Crystal record: Li2SnWO6 (P4/m)

The starting structure is that of NaTaO3 (P4/mbm), with Ta replaced by equal parts of Sn and W and Na replaced by Li in one ordered arrangement.

Structure relaxed by PBEsol in our DFT code. Also run on that structure: G0W0@PBEsol (VASP). Relaxed separately: the machine-learned potential PET-OMAD-S.

Computing times, on virtual CPUs of a shared Intel Xeon (Granite Rapids) server
Method | k-points | One run
PBEsol (our DFT code) | 5×5×7 | 20 s on 1 CPU
LAK (VASP) | 5×5×7 | not given
HSE06 (VASP) | 3×3×4 | not given
G0W0@PBEsol (VASP) | 2×2×3 | not given
PET-OMAD-S | n/a | under 1 s on 1 CPU
One run is the wall time to compute the 10-atom cell from scratch, at fixed geometry with those k-points, plus any analysis of its bands, orbitals and charges, which differs between methods.

A machine-learned potential finds that this structure, once disturbed, distorts and gains at least 100 meV per atom. The G0W0@PBEsol k-mesh misses a band edge, which was reached by a step of 0.26 eV along the PBEsol bands. Spin-orbit coupling is left out of the properties listed below, though the crystal holds W.

The crystal is tetragonal (P4/m). Its primitive cell in fractional coordinates:
a, b, c = 5.375, 5.375, 3.889 Å; α, β, γ = 90°, 90°, 90°
Li 0 0.5 0.5
Li 0.5 0 0.5
O 0.6622 0.1873 0
O 0.8127 0.6622 0
O 0.1873 0.3378 0
O 0.3378 0.8127 0
O 0 0 0.5
O 0.5 0.5 0.5
Sn 0 0 0
W 0.5 0.5 0

At 0 K, PBEsol finds it unstable, with imaginary vibration at the zone centre (down to 201i cm⁻¹).

Property | Method and value
Band gap (eV) | PBEsol gives 2.24, G0W0@PBEsol gives 3.75
Formation energy (eV/atom) | PBEsol gives −1.962
Volume per atom (Å³) | PBEsol gives 11.24, PET-OMAD-S gives 11.25
Bulk modulus (GPa) | PBEsol gives 150, PET-OMAD-S gives 144
Harmonic-mean electron mass (m_e) | PBEsol gives 0.395
Shear modulus (GPa) | PBEsol gives 87, PET-OMAD-S gives 82

In PBEsol the gap is indirect; the valence edge is mainly O p; the conduction edge is mainly W d and Sn s.